Relaxed structures: AgAl

Biaxial strain was applied to AgAl in the (010) plane. Positive strain is tensile. The atoms and the rest of the lattice relaxed, so that the only stress is the imposed one.

AgAl (Pmmn), -1.2% biaxial strain in the (010) plane, relaxed in PBE:
{"group": "Pmmn", "origin": 2, "cell": {"a": 3.062, "b": 3.984, "c": 5.463}, "sites": [["Ag", "2a", 0.25, 0.25, 0.8569], ["Al", "2a", 0.25, 0.25, 0.3642]]}

AgAl (Pmmn), +1.2% biaxial strain in the (010) plane, relaxed in PBE:
{"group": "Pmmn", "origin": 2, "cell": {"a": 3.136, "b": 3.869, "c": 5.596}, "sites": [["Ag", "2a", 0.25, 0.25, 0.8561], ["Al", "2a", 0.25, 0.25, 0.366]]}

AgAl (Pmmn), +2.4% biaxial strain in the (010) plane, relaxed in PBE:
{"group": "Pmmn", "origin": 2, "cell": {"a": 3.174, "b": 3.798, "c": 5.662}, "sites": [["Ag", "2a", 0.25, 0.25, 0.8554], ["Al", "2a", 0.25, 0.25, 0.3658]]}

AgAl (Pmmn), +2.4% biaxial strain in the (010) plane, other dimensions held, relaxed in PBE:
{"group": "Pmmn", "origin": 2, "cell": {"a": 3.174, "b": 3.931, "c": 5.662}, "sites": [["Ag", "2a", 0.25, 0.25, 0.8553], ["Al", "2a", 0.25, 0.25, 0.3658]]}
